Relaxed structures: CaNiGe

Films of CaNiGe with (100) faces were cut to different thicknesses. Each has the bulk's composition, and bare surfaces. The in-plane lattice was held at the bulk's, and all atoms relaxed.

The (100) surface of CaNiGe (P4/nmm), 6.2 Å film, relaxed in r2SCAN:
9
Lattice="4.1666 0 0 0 6.5963 0 0 0 17.1281" pbc="T T F"
Ca 0 4.62 6.283
Ge 0 1.097 6.461
Ni 2.083 0.081 6.805
Ca 2.083 2.189 8.564
Ge 2.083 5.179 8.564
Ni 0 6.514 8.564
Ni 2.083 0.081 10.323
Ge 0 1.097 10.667
Ca 0 4.62 10.845

The (100) surface of CaNiGe (P4/nmm), 6.2 Å film, relaxed in PBEsol:
9
Lattice="4.1282 0 0 0 6.5728 0 0 0 17.1281" pbc="T T F"
Ca 0 4.604 6.305
Ge 0 1.101 6.467
Ni 2.064 0.076 6.813
Ca 2.064 2.181 8.564
Ge 2.064 5.152 8.564
Ni 0 6.492 8.564
Ni 2.064 0.076 10.315
Ge 0 1.101 10.661
Ca 0 4.604 10.823

The (100) surface of CaNiGe (P4/nmm), 8.3 Å film, relaxed in r2SCAN:
12
Lattice="4.1666 0 0 0 6.5963 0 0 0 19.1922" pbc="T T F"
Ca 0 4.66 6.341
Ge 0 1.158 6.46
Ni 2.083 0.144 6.773
Ca 2.083 2.2 8.504
Ni 0 0.003 8.577
Ge 2.083 5.309 8.569
Ge 0 1.288 10.623
Ni 2.083 6.593 10.616
Ca 0 4.396 10.689
Ni 0 6.453 12.419
Ge 2.083 5.439 12.732
Ca 2.083 1.936 12.851

The (100) surface of CaNiGe (P4/nmm), 8.3 Å film, relaxed in PBEsol:
12
Lattice="4.1282 0 0 0 6.5728 0 0 0 19.1922" pbc="T T F"
Ca 0 4.645 6.372
Ge 0 1.165 6.478
Ni 2.064 0.134 6.797
Ca 2.064 2.201 8.504
Ge 2.064 5.282 8.595
Ni 0 6.572 8.584
Ni 2.064 0.001 10.608
Ge 0 1.291 10.597
Ca 0 4.371 10.688
Ni 0 6.439 12.395
Ge 2.064 5.407 12.714
Ca 2.064 1.928 12.82

The (100) surface of CaNiGe (P4/nmm), 10.3 Å film, relaxed in r2SCAN:
15
Lattice="4.1666 0 0 0 6.5963 0 0 0 21.2562" pbc="T T F"
Ca 0 4.621 6.321
Ge 0 1.148 6.429
Ni 2.083 0.123 6.751
Ca 2.083 2.137 8.531
Ni 0 6.552 8.53
Ge 2.083 5.285 8.557
Ge 0 1.151 10.628
Ca 0 4.429 10.628
Ni 2.083 6.551 10.628
Ca 2.083 2.137 12.725
Ge 2.083 5.285 12.7
Ni 0 6.552 12.726
Ni 2.083 0.123 14.505
Ge 0 1.148 14.827
Ca 0 4.621 14.935

The (100) surface of CaNiGe (P4/nmm), 10.3 Å film, relaxed in PBEsol:
15
Lattice="4.1282 0 0 0 6.5728 0 0 0 21.2562" pbc="T T F"
Ca 0 4.603 6.365
Ge 0 1.153 6.457
Ni 2.064 0.115 6.78
Ca 2.064 2.136 8.544
Ge 2.064 5.259 8.583
Ni 0 6.53 8.558
Ge 0 1.162 10.628
Ca 0 4.395 10.628
Ni 2.064 6.528 10.628
Ca 2.064 2.136 12.712
Ge 2.064 5.259 12.673
Ni 0 6.53 12.698
Ni 2.064 0.115 14.476
Ge 0 1.153 14.799
Ca 0 4.603 14.891

The (100) surface of CaNiGe (P4/nmm), 12.4 Å film, relaxed in r2SCAN:
18
Lattice="4.1666 0 0 0 6.5963 0 0 0 23.3203" pbc="T T F"
Ca 0 4.654 6.305
Ge 0 1.163 6.414
Ni 2.083 0.152 6.74
Ca 2.083 2.177 8.521
Ge 2.083 5.298 8.538
Ni 0 6.578 8.516
Ni 2.083 6.583 10.548
Ge 0 1.172 10.625
Ca 0 4.486 10.66
Ca 2.083 2.111 12.661
Ge 2.083 5.424 12.695
Ni 0 0.014 12.772
Ni 2.083 0.018 14.804
Ge 0 1.298 14.783
Ca 0 4.42 14.799
Ni 0 6.445 16.58
Ge 2.083 5.433 16.907
Ca 2.083 1.943 17.015

The (100) surface of CaNiGe (P4/nmm), 12.4 Å film, relaxed in PBEsol:
18
Lattice="4.1282 0 0 0 6.5728 0 0 0 23.3203" pbc="T T F"
Ge 0 1.174 6.449
Ca 0 4.64 6.361
Ni 2.064 0.148 6.778
Ca 2.064 2.177 8.547
Ni 0 6.558 8.544
Ge 2.064 5.284 8.58
Ge 0 1.185 10.624
Ni 2.064 6.56 10.589
Ca 0 4.455 10.666
Ni 0 0.013 12.731
Ca 2.064 2.118 12.654
Ge 2.064 5.387 12.696
Ge 0 1.289 14.741
Ni 2.064 0.014 14.776
Ca 0 4.396 14.774
Ni 0 6.425 16.542
Ge 2.064 5.399 16.872
Ca 2.064 1.933 16.96
